Tetragonal Ca4Au6In2Al7Ga from first principles

This crystal was built from Ca2Au3InGa4 (P-4m2) by replacing 87.5% of the Ga by Al in an ordered pattern.

We optimised the atoms and lattice with plane-wave r2SCAN in VASP, keeping the symmetry. For comparison we relaxed it with the machine-learned potential PET-OMat-S.

Computing times, on virtual CPUs of a shared AMD EPYC server
Method | k-points | One run
r2SCAN (VASP) | 6×6×6 | 4.2 min on 12 CPUs
PET-OMat-S | n/a | under 1 s on 1 CPU
One run is the wall time to compute the 20-atom cell from scratch, at fixed geometry with those k-points, plus any analysis of its bands, orbitals and charges, which differs between methods.

The density of states is a broadened average over interpolated bands, and can be 20% or more from the value at the Fermi level itself.

Tetragonal, I-42m (No. 121), with a = 6.152 Å, c = 21.936 Å
Ca 8i (0.248, 0.248, 0.3788)
Al 4c (0, 1/2, 0), 2a (0, 0, 0), 8i (0.248, 0.248, 0.1767)
Ga 2b (0, 0, 1/2)
In 4d (0, 1/2, 1/4)
Au 4e (0, 0, 0.2508), 8i (0.247, 0.247, 0.0639)

Property | Method and value
Formation energy (eV/atom) | r2SCAN gives −0.601, PET-OMat-S gives −0.538
Volume per atom (Å³) | r2SCAN gives 20.76, PET-OMat-S gives 21.24
Bulk modulus (GPa) | PET-OMat-S gives 71
Density of states within 0.4 eV of E_F (states/eV per atom) | r2SCAN gives 0.38

It has no band gap in r2SCAN.

At 0 K, PET-OMat-S finds no imaginary vibration in a supercell of 80 atoms. Its r2SCAN energy of mixing from Ca2Au3InGa4 and Ca2Au3InAl4 in the P-4m2 structure is +8 meV/atom.